Crystal record: PtRhNi (P3m1)

PtRhNi was derived from RuCoNi (P3m1; itself made from Co by substitution) by replacing Ru by Pt, then replacing Co by Rh.

How was it computed?
The DFT code relaxed the cell in r2SCAN, with the DFT code's soft PAW datasets, plane waves to 500 eV, Gaussian smearing of 0.1 eV. A copy was also relaxed with PBEsol and the machine-learned potential SevenNet-0.

Computing times, on virtual CPUs of a shared Intel Xeon server
Method | k-points | One run
r2SCAN | 16×16×3 | 3.6 min on 2 CPUs
PBEsol | 16×16×3 | 3.5 min on 1 CPU
r2SCAN+rVV10 | 16×16×3 | 4.5 min on 1 CPU
SevenNet-0 | n/a | under 1 s on 1 CPU
PBEsol+DMFT (w2dynamics) | 22×22×4 | not given
One run is the wall time to compute the 6-atom cell from scratch, at fixed geometry with those k-points, plus any analysis of its bands, orbitals and charges, which differs between methods. DMFT's k-points and times are for primitive cells, which can have fewer atoms, and one run covers its bands and all the iterations of its loop.

r2SCAN tends to overstate a metal's moments. Bulk PtRhNi was computed with parallel spins. At its relaxed geometry under PBEsol, one antiparallel start ends within 15 meV per magnetic atom, so the true order is left open. That test may not hold for r2SCAN, which finds much larger moments.

Where are the atoms?
The crystal is trigonal (P3m1). Its primitive cell in POSCAR format:
PtRhNi
1.0
2.7002 0 0
-1.3501 2.3385 0
0 0 12.9286
Rh Ni Pt
2 2 2
Direct
0.6667 0.3333 0.6015
0.6667 0.3333 0.9136
0.3333 0.6667 0.0725
0.3333 0.6667 0.7567
0.6667 0.3333 0.233
0.3333 0.6667 0.4227

What is known of its stability?
At 0 K, SevenNet-0 finds no imaginary vibration at the zone centre. In r2SCAN it is unstable against its elements.

What does the calculation predict?
Formation energy (eV/atom): r2SCAN gives 0.034, PBEsol gives 0.070, SevenNet-0 gives 0.076
Spin moment per atom (μB): r2SCAN gives 0.75, PBEsol gives 0.53
Volume per atom (Å³): r2SCAN gives 13.61, PBEsol gives 13.30, SevenNet-0 gives 13.76
Bulk modulus (GPa): SevenNet-0 gives 235

It has no band gap in r2SCAN, and the states at the Fermi level are mainly Ni d, Rh d and Pt d. The hybrid HSE06 in a DFT program has no result, as its electronic state failed the program's own checks. Dynamical mean-field theory (PBEsol+DMFT in w2dynamics; U = 8.5 eV and J = 0.93 eV on Ni d; U = 4.5 eV and J = 0.67 eV on Rh d) describes the paramagnet at 600 K. Such results depend on U and J. The paramagnet is a Fermi liquid. It has a mass enhancement of 1.6 and no large unscreened d moment.